Computed properties of VSnS4 (P2/m)

This crystal was derived from VSnSe4 (P2/m; itself made from SnSe2 by substitution) by replacing Se by S.

VASP relaxed the cell in PBE+D3(BJ), with PBE PAW potentials (S, V_sv, Sn_d), a 500 eV cutoff, Gaussian smearing of 0.1 eV. That geometry also served for r2SCAN (VASP).

Computing times, on virtual CPUs of a shared server
Method | k-points | One run
PBE+D3(BJ) (VASP) | 7×10×6 | 3.6 min on 8 CPUs
r2SCAN (VASP) | 7×10×6 | 15 min on 6 CPUs
One run is the wall time to compute the 6-atom cell from scratch, at fixed geometry with those k-points, plus any analysis of its bands, orbitals and charges, which differs between methods.

The density of states is a broadened average over interpolated bands, and can be 20% or more from the value at the Fermi level itself. The formation energy's elemental references include the S8 molecule. The spins were started parallel, and another order may lie lower.

data_VSnS4
_symmetry_space_group_name_H-M 'P2/m'
_symmetry_Int_Tables_number 10
_cell_length_a 5.418
_cell_length_b 3.442
_cell_length_c 6.268
_cell_angle_alpha 90
_cell_angle_beta 90.8
_cell_angle_gamma 90
loop_
_atom_site_label
_atom_site_fract_x
_atom_site_fract_y
_atom_site_fract_z
V1 0 0 0.5
S1 0.7365 0 0.1959
S2 0.2534 0.5 0.3532
Sn1 0 0.5 0

Property | PBE+D3(BJ) | r2SCAN
Formation energy (eV/atom) | −0.640 | n/a
Spin moment per atom (μB) | 0.12 | 0.16
Volume per atom (Å³) | 19.48 | n/a
Density of states within 0.4 eV of E_F (states/eV per atom) | 0.51 | 0.45

It has no band gap in PBE+D3(BJ), and the states at the Fermi level are mainly V d and S p.